Relaxed structures: FeNiB2

Films of FeNiB2 with (010) faces were cut to different thicknesses. Each has the bulk's composition, and bare surfaces. Indices refer to the conventional cell of the ordered crystal (Pmn21). The in-plane lattice was held at the bulk's, and all atoms relaxed.

FeNiB2 (Pmn21), relaxed in PBEsol (GPAW):
{"group": "Pmn2_1", "cell": {"a": 3.071, "b": 5.117, "c": 3.938}, "sites": [["B", "2a", 0, 0.2256, 0.8746], ["B", "2a", 0, 0.7051, 0.6213], ["Fe", "2a", 0, 0.571, 0.1287], ["Ni", "2a", 0, 0.0746, 0.3755]]}

FeNiB2 (Pmn21), relaxed in BLYP (SIESTA):
{"group": "Pmn2_1", "cell": {"a": 3.082, "b": 5.398, "c": 3.988}, "sites": [["B", "2a", 0, 0.2298, 0.8795], ["B", "2a", 0, 0.7038, 0.617], ["Fe", "2a", 0, 0.5715, 0.1204], ["Ni", "2a", 0, 0.0713, 0.3831]]}

The (010) surface of FeNiB2 (Pmn21), 5.1 Å film, relaxed in PBEsol (GPAW):
8
Lattice="3.9376 0 0 0 3.0709 0 0 0 17.3324" pbc="T T F"
Ni 1.465 0 6.683
B 3.451 0 7.26
B 0.45 1.535 7.461
Fe 2.509 1.535 8.277
Fe 0.54 0 9.055
B 2.419 0 9.872
B 1.482 1.535 10.073
Ni 3.434 1.535 10.65

The (010) surface of FeNiB2 (Pmn21), 5.1 Å film, relaxed in BLYP (SIESTA):
8
Lattice="3.9886 0 0 0 3.0827 0 0 0 17.3324" pbc="T T F"
Ni 1.48 0 6.542
B 3.511 0 7.225
B 0.457 1.541 7.384
Fe 2.529 1.541 8.213
Fe 0.534 0 9.119
B 2.451 0 9.949
B 1.517 1.541 10.107
Ni 3.474 1.541 10.79

The (010) surface of FeNiB2 (Pmn21), 10.2 Å film, relaxed in PBEsol (GPAW):
16
Lattice="3.9376 0 0 0 3.0709 0 0 0 22.4282" pbc="T T F"
Ni 1.45 0 6.663
B 3.433 0 7.247
B 0.425 1.535 7.455
Fe 2.493 1.535 8.272
Fe 0.523 0 9.026
B 2.47 0 9.709
B 1.493 1.535 10.057
Ni 3.464 1.535 10.829
Ni 1.495 0 11.6
B 3.462 0 12.372
B 0.501 1.535 12.72
Fe 2.492 1.535 13.402
Fe 0.524 0 14.156
B 2.393 0 14.974
B 1.464 1.535 15.182
Ni 3.419 1.535 15.765

The (010) surface of FeNiB2 (Pmn21), 10.2 Å film, relaxed in BLYP (SIESTA):
16
Lattice="3.9886 0 0 0 3.0827 0 0 0 22.4282" pbc="T T F"
Ni 1.466 0 6.403
B 3.486 0 7.058
B 0.424 1.541 7.237
Fe 2.513 1.541 8.093
Fe 0.506 0 8.93
B 2.495 0 9.623
B 1.532 1.541 9.96
Ni 3.532 1.541 10.824
Ni 1.538 0 11.604
B 3.527 0 12.468
B 0.501 1.541 12.805
Fe 2.501 1.541 13.498
Fe 0.518 0 14.336
B 2.418 0 15.192
B 1.491 1.541 15.37
Ni 3.461 1.541 16.026

The (010) surface of FeNiB2 (Pmn21), 15.3 Å film, relaxed in PBEsol (GPAW):
24
Lattice="3.9376 0 0 0 3.0709 0 0 0 27.5241" pbc="T T F"
Ni 1.445 0 6.653
B 3.428 0 7.236
B 0.419 1.535 7.444
Fe 2.488 1.535 8.262
Fe 0.515 0 9.018
B 2.461 0 9.695
B 1.484 1.535 10.042
Ni 3.456 1.535 10.821
Ni 1.492 0 11.589
B 3.457 0 12.353
B 0.491 1.535 12.71
Fe 2.489 1.535 13.402
Fe 0.52 0 14.122
B 2.46 0 14.814
B 1.488 1.535 15.171
Ni 3.461 1.535 15.935
Ni 1.487 0 16.703
B 3.453 0 17.482
B 0.493 1.535 17.829
Fe 2.484 1.535 18.506
Fe 0.519 0 19.262
B 2.388 0 20.08
B 1.459 1.535 20.288
Ni 3.413 1.535 20.871

The (010) surface of FeNiB2 (Pmn21), 15.3 Å film, relaxed in BLYP (SIESTA):
24
Lattice="3.9886 0 0 0 3.0827 0 0 0 27.5241" pbc="T T F"
Ni 1.455 0 6.249
B 3.475 0 6.907
B 0.413 1.541 7.084
Fe 2.502 1.541 7.937
Fe 0.496 0 8.78
B 2.487 0 9.468
B 1.529 1.541 9.805
Ni 3.531 1.541 10.681
Ni 1.541 0 11.454
B 3.522 0 12.296
B 0.485 1.541 12.661
Fe 2.495 1.541 13.382
Fe 0.501 0 14.142
B 2.479 0 14.864
B 1.528 1.541 15.228
Ni 3.536 1.541 16.07
Ni 1.537 0 16.843
B 3.523 0 17.719
B 0.493 1.541 18.056
Fe 2.491 1.541 18.744
Fe 0.507 0 19.587
B 2.407 0 20.44
B 1.481 1.541 20.617
Ni 3.449 1.541 21.275
